Computed properties of Ir2Pt2Cu3 (C2/m)

This crystal was built from Co2Pt2Cu3 (C2/m; itself made from Co by substitution) by replacing Co by Ir.

How was it computed?
We optimised the atoms and lattice with plane-wave r2SCAN in our DFT code, keeping the symmetry. For comparison we relaxed it with the hybrid HSE06 (our DFT code), PBEsol (our DFT code) and the machine-learned potential PET-OMat-S.

Computing times, on virtual CPUs of a shared AMD EPYC server
Method | k-points | One run
r2SCAN (our DFT code) | 13×13×6 | 3 min on 1 CPU
r2SCAN (VASP) | 13×13×6 | not given
PBEsol (our DFT code) | 13×13×6 | 1.8 min on 1 CPU
r2SCAN (our DFT code, second run) | 13×13×6 | 1.7 min on 1 CPU
HSEsol (our DFT code) | 11×11×5 | 68 s on 8 CPUs
HSE06 (our DFT code) | 11×11×5 | 75 s on 8 CPUs
PET-OMat-S | n/a | under 1 s on 1 CPU
One run is the wall time to compute the 7-atom cell from scratch, at fixed geometry with those k-points, plus any analysis of its bands, orbitals and charges, which differs between methods.

HSE06 tends to make a metal's bands too wide and its moments too large, so a GGA is often nearer to measurement. The density of states is a broadened average over interpolated bands, and can be 20% or more from the value at the Fermi level itself.

Where are the atoms?
The crystal is monoclinic (C2/m). Its primitive cell in extended XYZ format, in Å:
7
Lattice="-2.7074 0 0 1.3537 5.7526 0.0556 0 -2.4478 -6.1237" pbc="T T T"
Ir -1.354 -0.626 -5.662
Ir 0 3.931 -0.406
Cu 0 0.273 -1.264
Cu -1.354 -1.224 -3.062
Cu -1.354 3.032 -4.804
Pt -1.354 2.436 -2.185
Pt 0 0.869 -3.883

What does the calculation predict?
Property | r2SCAN | HSE06 | PBEsol | PET-OMat-S
Formation energy (eV/atom) | 0.023 | 0.020 | 0.042 | 0.022
Volume per atom (Å³) | 13.57 | 13.65 | 13.37 | 13.89
Bulk modulus (GPa) | n/a | n/a | 245 | 206
Density of states at E_F (states/eV per atom) | 0.88 | 0.57 | 0.93 | n/a
Shear modulus (GPa) | n/a | n/a | 91 | 76
Debye temperature from elasticity (K) | n/a | n/a | 324 | 299
Highest phonon at Γ (cm⁻¹) | n/a | n/a | 241 | 226

It has no band gap in r2SCAN, and the states at the Fermi level are mainly Ir d and Pt d. It has none in HSEsol or HSE06 either.

What is known of its stability?
At 0 K, PBEsol finds no imaginary vibration at the zone centre. In r2SCAN it is unstable against its elements.